Relaxed structures: WRuIr2O8

One point defect at a time was put into WRuIr2O8: O vacancy (site 2 of 4); Ir vacancy (site 2 of 2). The perfect cell has 24 atoms. Its lattice was held, and the atoms relaxed.

A neutral O vacancy (site 2 of 4) in WRuIr2O8 (Cmm2), 24-atom cell, relaxed in LDA (SIESTA):
23
Lattice="6.325 0 0 0 6.4027 0 -3.1625 3.2014 6.2176" pbc="T T T"
O 1.208 3.201 0.013
Ir 3.386 3.201 0.006
O 1.94 6.403 0.007
O 4.37 6.403 0.008
Ir 6.315 6.403 0.008
Ru -0.035 3.201 1.421
Ru 3.15 6.403 1.547
O -0.032 1.261 1.607
O 3.206 1.962 1.604
O 3.206 4.44 1.604
O -0.032 5.142 1.607
O -1.24 3.201 3.084
O 1.207 3.201 3.07
W 3.14 3.201 3.098
W -0.03 6.403 3.088
O 1.924 6.403 3.133
O 4.374 6.403 3.119
O 3.126 4.44 4.624
O 0.044 5.181 4.617
O 0.044 7.625 4.617
O 3.126 8.366 4.624
Ir -0.007 3.201 4.657
Ir 3.113 6.403 4.784

A neutral Ir vacancy (site 2 of 2) in WRuIr2O8 (Cmm2), 24-atom cell, relaxed in r2SCAN (VASP):
23
Lattice="6.4522 0 0 0 6.5592 0 -3.2261 3.2796 6.2026" pbc="T T T"
O 1.246 3.28 0.023
Ir 3.226 3.28 0.039
O 5.206 3.28 0.023
Ir 0 6.559 0.078
O 1.87 6.559 0.156
O 4.583 6.559 0.156
Ru 3.226 6.559 1.412
Ru 0 3.28 1.547
O 3.226 1.938 1.587
O 3.226 4.621 1.587
O 0 1.271 1.659
O 0 5.288 1.659
O -1.396 3.28 2.848
O 1.396 3.28 2.848
W 3.226 3.28 3.082
O 1.963 6.559 3.062
O 4.49 6.559 3.062
W 0 6.559 3.269
O 3.226 4.532 4.611
O 0 5.307 4.596
O 0 7.812 4.596
O 3.226 8.587 4.611
Ir 3.226 6.559 4.652

A neutral Ir vacancy (site 2 of 2) in WRuIr2O8 (Cmm2), 24-atom cell, relaxed in PBEsol (VASP):
23
Lattice="6.4172 0 0 0 6.5201 0 -3.2086 3.2601 6.1817" pbc="T T T"
O 1.235 3.26 0.024
O 5.182 3.26 0.024
Ir 3.209 3.26 0.055
Ir 0 6.52 0.074
O 1.864 6.52 0.151
O 4.553 6.52 0.151
Ru 3.209 6.52 1.416
Ru 0 3.26 1.539
O 3.209 1.91 1.579
O 3.209 4.61 1.579
O 0 1.277 1.654
O 0 5.243 1.654
O -1.378 3.26 2.822
O 1.378 3.26 2.822
W 3.209 3.26 3.049
O 1.966 6.52 3.053
O 4.451 6.52 3.053
W 0 6.52 3.223
O 3.209 4.501 4.608
O 0 5.308 4.608
Ir 3.209 6.52 4.635
O 0 7.732 4.608
O 3.209 8.539 4.608

A neutral Ir vacancy (site 2 of 2) in WRuIr2O8 (Cmm2), 24-atom cell, relaxed in LDA (SIESTA):
23
Lattice="6.325 0 0 0 6.4027 0 -3.1625 3.2014 6.2176" pbc="T T T"
O 1.217 3.201 0.008
Ir 3.162 3.201 0.017
O 5.108 3.201 0.008
Ir 0 6.403 0.077
O 1.843 6.403 0.14
O 4.482 6.403 0.14
Ru 3.162 6.403 1.429
Ru 0 3.201 1.545
O 0 1.219 1.65
O 3.162 1.92 1.565
O 3.162 4.483 1.565
O 0 5.184 1.65
O -1.349 3.201 2.85
O 1.349 3.201 2.85
W 3.162 3.201 3.119
O 1.947 6.403 3.087
O 4.378 6.403 3.087
W 0 6.403 3.294
O 0 5.149 4.617
O 0 7.656 4.617
O 3.162 4.424 4.652
Ir 3.162 6.403 4.67
O 3.162 8.381 4.652
